Relaxed structures: MnBi2Te4

One point defect at a time was put into a sheet of strained MnBi2Te4: Mn vacancy; Te vacancy (next to 3 Mn); Bi-on-Te antisite (next to 3 Mn). The perfect cell has 28 atoms. Its lattice was held, and the atoms relaxed.

A sheet of MnBi2Te4, under +0.8% of biaxial strain in its plane, spin-polarized, relaxed in PBEsol (GPAW):
28
Lattice="8.5703 0 0 -4.2852 7.4221 0 0 0 23.797" pbc="T T F"
Te 0 0 6.566
Te 4.285 0 6.566
Te -2.143 3.711 6.566
Te 2.143 3.711 6.566
Bi 2.143 1.237 8.293
Bi 6.428 1.237 8.293
Bi 0 4.948 8.293
Bi 4.285 4.948 8.293
Te 0 2.474 10.423
Te 4.285 2.474 10.423
Te -2.143 6.185 10.423
Te 2.143 6.185 10.423
Mn 0 0 11.898
Mn 4.285 0 11.898
Mn -2.143 3.711 11.898
Mn 2.143 3.711 11.898
Te 2.143 1.237 13.374
Te 6.428 1.237 13.374
Te 0 4.948 13.374
Te 4.285 4.948 13.374
Bi 0 2.474 15.504
Bi 4.285 2.474 15.504
Bi -2.143 6.185 15.504
Bi 2.143 6.185 15.504
Te 0 0 17.231
Te 4.285 0 17.231
Te -2.143 3.711 17.231
Te 2.143 3.711 17.231

A neutral Mn vacancy in a sheet of MnBi2Te4, under +0.8% of biaxial strain in its plane, 28-atom cell, spin-polarized, relaxed in PBEsol (GPAW):
27
Lattice="8.5703 0 0 -4.2852 7.4221 0 0 0 23.797" pbc="T T F"
Te 0 0 6.563
Te -2.139 3.713 6.629
Te 2.139 3.713 6.629
Te 0 7.418 6.629
Bi 2.147 1.24 8.292
Bi 6.423 1.24 8.292
Bi 4.285 4.943 8.292
Bi 0 4.948 8.533
Te 4.285 2.474 10.405
Te 0 2.561 10.516
Te -2.067 6.142 10.516
Te 2.067 6.142 10.516
Mn 4.285 0 11.898
Mn -2.143 3.711 11.898
Mn 2.143 3.711 11.898
Te 2.218 1.281 13.281
Te 6.352 1.281 13.281
Te 4.285 4.861 13.281
Te 0 4.948 13.392
Bi 4.285 2.474 15.264
Bi 0 2.479 15.505
Bi -2.138 6.183 15.505
Bi 2.138 6.183 15.505
Te 0 0 17.234
Te 4.285 0.005 17.168
Te 2.147 3.709 17.168
Te 6.424 3.709 17.168

A neutral Te vacancy (next to 3 Mn) in a sheet of MnBi2Te4, under +0.8% of biaxial strain in its plane, 28-atom cell, spin-polarized, relaxed in PBEsol (GPAW):
27
Lattice="8.5703 0 0 -4.2852 7.4221 0 0 0 23.797" pbc="T T F"
Te 0 0.028 6.575
Te -2.118 3.697 6.575
Te 2.118 3.697 6.575
Te 4.285 0 6.939
Bi 4.285 4.948 8.243
Bi 1.968 1.338 8.411
Bi 6.603 1.338 8.411
Bi 0 4.746 8.411
Te 4.285 2.515 10.418
Te -2.178 6.165 10.418
Te 2.178 6.165 10.418
Mn 4.285 0 11.799
Mn 2.285 3.794 11.946
Mn 6.285 3.794 11.946
Mn 4.285 7.257 11.946
Te 2.094 1.265 13.225
Te 6.477 1.265 13.225
Te 0 4.892 13.225
Te 4.285 4.948 13.514
Bi 0 2.474 15.361
Bi 4.285 2.432 15.483
Bi -2.106 6.206 15.483
Bi 2.106 6.206 15.483
Te 0 0.007 17.142
Te -2.137 3.708 17.142
Te 2.137 3.708 17.142
Te 4.285 0 17.283

A neutral Bi-on-Te antisite (next to 3 Mn) in a sheet of MnBi2Te4, under +0.8% of biaxial strain in its plane, 28-atom cell, spin-polarized, relaxed in PBEsol (GPAW):
28
Lattice="8.5703 0 0 -4.2852 7.4221 0 0 0 23.797" pbc="T T F"
Te 2.15 3.716 6.53
Te 6.42 3.716 6.53
Te 4.285 7.413 6.53
Te 4.285 0 6.576
Bi 2.097 1.263 8.269
Bi 6.473 1.263 8.269
Bi 0 4.896 8.269
Bi 4.285 4.948 8.277
Te 4.285 2.486 10.422
Te -2.153 6.179 10.422
Te 2.153 6.179 10.422
Bi 0 2.474 10.559
Mn 4.285 0 11.882
Mn 2.194 3.741 11.91
Mn 6.376 3.741 11.91
Mn 4.285 7.362 11.91
Te 2.142 1.238 13.36
Te 6.429 1.238 13.36
Te 0 4.947 13.36
Te 4.285 4.948 13.39
Bi 4.285 2.444 15.518
Bi 0 2.474 15.493
Bi -2.117 6.2 15.518
Bi 2.117 6.2 15.518
Te 0 0.005 17.225
Te -2.138 3.708 17.225
Te 2.138 3.708 17.225
Te 4.285 0 17.283
